Sc3As2Se (P-3m1)

This crystal was modelled from Sc3As2S (P-3m1) by replacing S by Se.

How was it computed?
r2SCAN: meta-GGA DFT (VASP), gave the structure
PBEsol: plane-wave DFT (VASP), relaxed for itself
PET-MAD-S 1.6: machine-learned potential, relaxed for itself

Computing times, on virtual CPUs of a shared Intel Xeon server
Method | k-points | One run
r2SCAN (VASP) | 11×11×4 | 3.1 min on 1 CPU
PBEsol (VASP) | 11×11×4 | 88 s on 1 CPU
MS1 (VASP) | 11×11×4 | 3.5 min on 1 CPU
HSE06 (VASP) | 10×10×4 | 17 min on 16 CPUs
HSE12s (VASP) | 10×10×4 | 18 min on 16 CPUs
PET-MAD-S 1.6 | n/a | under 1 s on 1 CPU
One run is the wall time to compute the 6-atom cell from scratch, at fixed geometry with those k-points, plus any analysis of its bands, orbitals and charges, which differs between methods. HSE06 (VASP) takes its exact exchange from every second k-point along each axis. HSE12s (VASP) takes its exact exchange from every second k-point along each axis.

The density of states is a broadened average over interpolated bands, and can be 20% or more from the value at the Fermi level itself.

Where are the atoms?
The crystal is trigonal (P-3m1). Its primitive cell in fractional coordinates:
a, b, c = 3.875, 3.875, 9.506 Å; α, β, γ = 90°, 90°, 120°
Se 0 0 0.5
Sc 0 0 0
Sc 0.3333 0.6667 0.3208
Sc 0.6667 0.3333 0.6792
As 0.3333 0.6667 0.8337
As 0.6667 0.3333 0.1663

What is known of its stability?
At 0 K, PBEsol finds no imaginary vibration at the zone centre.

What does the calculation predict?
Property | Method and value
Formation energy (eV/atom) | r2SCAN gives −1.733, PBEsol gives −1.545, PET-MAD-S 1.6 gives −1.713
Volume per atom (Å³) | r2SCAN gives 20.61, PBEsol gives 19.88, PET-MAD-S 1.6 gives 20.55
Bulk modulus (GPa) | r2SCAN gives 89, PBEsol gives 90, PET-MAD-S 1.6 gives 82
Density of states at E_F (states/eV per atom) | r2SCAN gives 0.28, PBEsol gives 0.29
Shear modulus (GPa) | r2SCAN gives 60, PBEsol gives 59, PET-MAD-S 1.6 gives 54
Debye temperature from elasticity (K) | r2SCAN gives 423, PBEsol gives 415, PET-MAD-S 1.6 gives 398

It has no band gap in r2SCAN, and the states at the Fermi level are mainly Sc d. It has none in HSE06 or HSE12s either.